Relaxed structures: CdZn3Se4

In CdZn3Se4, a fraction x of the Zn atoms was replaced by Mg. Every composition used one cell of 8 atoms with 3 of these sites, and the atoms and the lattice relaxed.

CdZn3Se4 (P-43m), relaxed in PBE (VASP):
{"group": "P-43m", "cell": {"a": 5.853}, "sites": [["Cd", "1a", 0, 0, 0], ["Se", "4e", 0.2613, 0.2613, 0.2613], ["Zn", "3c", 0, 0.5, 0.5]]}

CdZn3Se4 (P-43m), relaxed in WC (SIESTA):
{"group": "P-43m", "cell": {"a": 5.802}, "sites": [["Cd", "1a", 0, 0, 0], ["Se", "4e", 0.2607, 0.2607, 0.2607], ["Zn", "3c", 0, 0.5, 0.5]]}

CdMgZn2Se4 (P-42m), relaxed in WC (SIESTA):
{"group": "P-42m", "cell": {"a": 5.84, "c": 5.946}, "sites": [["Cd", "1a", 0, 0, 0], ["Mg", "1d", 0.5, 0.5, 0], ["Se", "4n", 0.2544, 0.2544, 0.7326], ["Zn", "2f", 0, 0.5, 0.5]]}

CdMg2ZnSe4 (P-42m), relaxed in WC (SIESTA):
{"group": "P-42m", "cell": {"a": 5.966, "c": 5.911}, "sites": [["Cd", "1a", 0, 0, 0], ["Mg", "2f", 0, 0.5, 0.5], ["Se", "4n", 0.2611, 0.2611, 0.2479], ["Zn", "1d", 0.5, 0.5, 0]]}

CdMg3Se4 (P-43m), relaxed in PBE (VASP):
{"group": "P-43m", "cell": {"a": 6.043}, "sites": [["Cd", "1a", 0, 0, 0], ["Mg", "3c", 0, 0.5, 0.5], ["Se", "4e", 0.2561, 0.2561, 0.2561]]}

CdMg3Se4 (P-43m), relaxed in WC (SIESTA):
{"group": "P-43m", "cell": {"a": 6.019}, "sites": [["Cd", "1a", 0, 0, 0], ["Mg", "3c", 0, 0.5, 0.5], ["Se", "4e", 0.2546, 0.2546, 0.2546]]}
